Computed properties of Ba2Zn2GeSn (P-6m2)

The starting structure is a calculated one from the Open Quantum Materials Database.

Method
We optimised the atoms and lattice with plane-wave r2SCAN in our DFT code, keeping the symmetry. For comparison we relaxed it with PBEsol (our DFT code).

Computing times, on virtual CPUs of a shared AMD EPYC server
Method | k-points | One run
r2SCAN (our DFT code) | 9×9×4 | 68 s on 1 CPU
PBEsol (our DFT code) | 9×9×4 | 42 s on 1 CPU
v2-sregTM (VASP) | 9×9×4 | not given
MS2 (VASP) | 9×9×4 | not given
HSE06 (our DFT code) | 7×7×3 | 56 s on 4 CPUs
HISS (our DFT code) | 7×7×3 | 52 s on 4 CPUs
One run is the wall time to compute the 6-atom cell from scratch, at fixed geometry with those k-points, plus any analysis of its bands, orbitals and charges, which differs between methods.

The plasma energy is the unscreened one, from the bands' slopes on the Fermi surface, which was sampled on a fine grid of its own, and not on the k-mesh. It is not the plasmon's energy, which is shifted by transitions between bands. Among metals that have been measured, Drude fits to optical data mostly come within 10% of such values for simple and noble metals. They are up to about 40% lower for transition metals and their compounds, and lower still for strongly correlated ones. The mean over directions is a root mean square, and can be far from the value in any one direction: here the values in the basal plane and along c differ by a factor of up to 2.3. The product ρλ of resistivity and mean free path follows from the Fermi surface alone, which was sampled on a fine grid of its own, and not on the k-mesh. It assumes one mean free path λ for all electrons, and gives neither ρ nor λ by itself. The smaller it is, the less resistivity a thin film's or wire's surfaces add. As a guide to real films it is rough: among metals that have been measured, fits to resistivity against thickness match it for some, and are larger for most, at times tenfold. The mean over directions is a harmonic one, and can be far from the value in any one direction: here the values in the basal plane and along c differ by a factor of up to 3.3.

Properties
Property | Method and value
Formation energy (eV/atom) | r2SCAN gives −0.599, PBEsol gives −0.515
Volume per atom (Å³) | r2SCAN gives 29.74, PBEsol gives 28.62
Drude plasma energy (mean over directions), in eV | r2SCAN gives 1.93, PBEsol gives 2.12
Resistivity times mean free path, ρλ (mean over directions), in 10⁻¹⁶ Ω m² | r2SCAN gives 65.5, PBEsol gives 52.5

It has no band gap in r2SCAN, and the states at the Fermi level are mainly Ba d, Zn p and Sn p. It has none in HSE06 or HISS either.

Stability
At 0 K, r2SCAN finds no imaginary vibration in a supercell of 108 atoms.

Structure
Hexagonal, P-6m2 (No. 187), with a = 4.556 Å, c = 9.928 Å
Zn 1c (1/3, 2/3, 0), 1f (2/3, 1/3, 1/2)
Ge 1e (2/3, 1/3, 0)
Sn 1d (1/3, 2/3, 1/2)
Ba 2g (0, 0, 0.240)